Relaxed structures: Ir8In

In Ir8In, one Ir atom in 24 (next to 2 In and 10 Ir) was replaced by Co, Ni or Cu. All runs used one cell of 27 atoms, in which the atoms and the lattice relaxed.

Ir8In (I4/mmm), relaxed in PBEsol:
{"group": "I4/mmm", "cell": {"a": 8.237, "c": 3.881}, "sites": [["In", "2a", 0, 0, 0], ["Ir", "8h", 0.1741, 0.1741, 0.5], ["Ir", "8i", 0, 0.3361, 0]]}

Ir8In (I4/mmm), relaxed in HSE06:
{"group": "I4/mmm", "cell": {"a": 8.242, "c": 3.883}, "sites": [["In", "2a", 0, 0, 0], ["Ir", "8h", 0.1769, 0.1769, 0.5], ["Ir", "8i", 0, 0.3328, 0]]}

Ir8In (I4/mmm), relaxed in HSEsol:
{"group": "I4/mmm", "cell": {"a": 8.187, "c": 3.859}, "sites": [["In", "2a", 0, 0, 0], ["Ir", "8h", 0.1764, 0.1764, 0.5], ["Ir", "8i", 0, 0.3332, 0]]}

Co substituting for Ir (next to 2 In and 10 Ir) in Ir8In (I4/mmm), 1 in 24, spin-polarized, relaxed in r2SCAN:
{"group": "Fmm2", "cell": {"a": 11.651, "b": 11.691, "c": 11.681}, "sites": [["Co", "4a", 0, 0, 0.322], ["In", "4a", 0, 0, 0.0005], ["In", "8d", 0.1642, 0, 0.498], ["Ir", "4a", 0, 0, 0.6755], ["Ir", "8c", 0, 0.168, 0.1688], ["Ir", "8c", 0, 0.1686, 0.8326], ["Ir", "8c", 0, 0.175, 0.4986], ["Ir", "8d", 0.1656, 0, 0.1763], ["Ir", "8d", 0.1675, 0, 0.8252], ["Ir", "16e", 0.1658, 0.1682, 0.3316], ["Ir", "16e", 0.1668, 0.1743, 0.0015], ["Ir", "16e", 0.1674, 0.1673, 0.6676]]}

Co substituting for Ir (next to 2 In and 10 Ir) in Ir8In (I4/mmm), 1 in 24, spin-polarized, relaxed in PBEsol:
{"group": "Fmm2", "cell": {"a": 11.602, "b": 11.631, "c": 11.625}, "sites": [["Co", "4a", 0, 0, 0.3217], ["In", "4a", 0, 0, 0.0002], ["In", "8d", 0.1629, 0, 0.4973], ["Ir", "4a", 0, 0, 0.6749], ["Ir", "8c", 0, 0.167, 0.1693], ["Ir", "8c", 0, 0.1685, 0.8322], ["Ir", "8c", 0, 0.1755, 0.4998], ["Ir", "8d", 0.1652, 0, 0.1762], ["Ir", "8d", 0.1675, 0, 0.826], ["Ir", "16e", 0.1659, 0.1684, 0.3316], ["Ir", "16e", 0.1672, 0.1734, 0.0011], ["Ir", "16e", 0.1672, 0.1675, 0.6677]]}

Ni substituting for Ir (next to 2 In and 10 Ir) in Ir8In (I4/mmm), 1 in 24, relaxed in r2SCAN:
{"group": "Fmm2", "cell": {"a": 11.656, "b": 11.686, "c": 11.662}, "sites": [["In", "4a", 0, 0, 0.0004], ["In", "8d", 0.1624, 0, 0.4965], ["Ir", "4a", 0, 0, 0.6756], ["Ir", "8c", 0, 0.1676, 0.1686], ["Ir", "8c", 0, 0.1684, 0.8327], ["Ir", "8c", 0, 0.1767, 0.5], ["Ir", "8d", 0.166, 0, 0.1762], ["Ir", "8d", 0.1679, 0, 0.8252], ["Ir", "16e", 0.1668, 0.1692, 0.3311], ["Ir", "16e", 0.167, 0.1737, 0.0016], ["Ir", "16e", 0.1671, 0.167, 0.6671], ["Ni", "4a", 0, 0, 0.3261]]}

Ni substituting for Ir (next to 2 In and 10 Ir) in Ir8In (I4/mmm), 1 in 24, relaxed in PBEsol:
{"group": "Fmm2", "cell": {"a": 11.607, "b": 11.64, "c": 11.614}, "sites": [["In", "4a", 0, 0, 0.0004], ["In", "8d", 0.1623, 0, 0.4965], ["Ir", "4a", 0, 0, 0.6749], ["Ir", "8c", 0, 0.1678, 0.1688], ["Ir", "8c", 0, 0.1686, 0.8324], ["Ir", "8c", 0, 0.1762, 0.5003], ["Ir", "8d", 0.166, 0, 0.1758], ["Ir", "8d", 0.1678, 0, 0.826], ["Ir", "16e", 0.1668, 0.1694, 0.331], ["Ir", "16e", 0.1671, 0.1672, 0.6675], ["Ir", "16e", 0.1671, 0.1732, 0.0014], ["Ni", "4a", 0, 0, 0.3257]]}

Cu substituting for Ir (next to 2 In and 10 Ir) in Ir8In (I4/mmm), 1 in 24, relaxed in r2SCAN:
{"group": "Fmm2", "cell": {"a": 11.66, "b": 11.71, "c": 11.671}, "sites": [["Cu", "4a", 0, 0, 0.3288], ["In", "4a", 0, 0, 0.0009], ["In", "8d", 0.1638, 0, 0.497], ["Ir", "4a", 0, 0, 0.6756], ["Ir", "8c", 0, 0.1686, 0.8329], ["Ir", "8c", 0, 0.1697, 0.1675], ["Ir", "8c", 0, 0.1763, 0.4996], ["Ir", "8d", 0.1666, 0, 0.1757], ["Ir", "8d", 0.168, 0, 0.8251], ["Ir", "16e", 0.1666, 0.174, 0.002], ["Ir", "16e", 0.1673, 0.1701, 0.3307], ["Ir", "16e", 0.1674, 0.1668, 0.6671]]}

Cu substituting for Ir (next to 2 In and 10 Ir) in Ir8In (I4/mmm), 1 in 24, relaxed in PBEsol:
{"group": "Fmm2", "cell": {"a": 11.611, "b": 11.663, "c": 11.622}, "sites": [["Cu", "4a", 0, 0, 0.3284], ["In", "4a", 0, 0, 0.001], ["In", "8d", 0.1636, 0, 0.4969], ["Ir", "4a", 0, 0, 0.6749], ["Ir", "8c", 0, 0.1688, 0.8325], ["Ir", "8c", 0, 0.1697, 0.1678], ["Ir", "8c", 0, 0.1759, 0.4998], ["Ir", "8d", 0.1669, 0, 0.1752], ["Ir", "8d", 0.1678, 0, 0.8258], ["Ir", "16e", 0.1667, 0.1735, 0.0017], ["Ir", "16e", 0.1673, 0.1702, 0.3306], ["Ir", "16e", 0.1674, 0.1671, 0.6675]]}

Cu substituting for Ir (next to 2 In and 10 Ir) in Ir8In (I4/mmm), 1 in 24, relaxed in HSE06:
{"group": "Fmm2", "cell": {"a": 11.618, "b": 11.666, "c": 11.633}, "sites": [["Cu", "4a", 0, 0, 0.3309], ["In", "4a", 0, 0, 0.0019], ["In", "8d", 0.1643, 0, 0.4967], ["Ir", "4a", 0, 0, 0.6767], ["Ir", "8c", 0, 0.166, 0.8346], ["Ir", "8c", 0, 0.1697, 0.1662], ["Ir", "8c", 0, 0.1788, 0.4991], ["Ir", "8d", 0.1664, 0, 0.1778], ["Ir", "8d", 0.168, 0, 0.8228], ["Ir", "16e", 0.1666, 0.1756, 0.0023], ["Ir", "16e", 0.1672, 0.1659, 0.6659], ["Ir", "16e", 0.168, 0.1701, 0.3308]]}

Cu substituting for Ir (next to 2 In and 10 Ir) in Ir8In (I4/mmm), 1 in 24, relaxed in HSEsol:
{"group": "Fmm2", "cell": {"a": 11.543, "b": 11.587, "c": 11.556}, "sites": [["Cu", "4a", 0, 0, 0.3306], ["In", "4a", 0, 0, 0.0018], ["In", "8d", 0.1638, 0, 0.4964], ["Ir", "4a", 0, 0, 0.6766], ["Ir", "8c", 0, 0.1664, 0.8344], ["Ir", "8c", 0, 0.1696, 0.1665], ["Ir", "8c", 0, 0.1785, 0.4992], ["Ir", "8d", 0.1667, 0, 0.1773], ["Ir", "8d", 0.1681, 0, 0.8234], ["Ir", "16e", 0.1666, 0.175, 0.0024], ["Ir", "16e", 0.1672, 0.1659, 0.666], ["Ir", "16e", 0.1677, 0.1701, 0.3308]]}
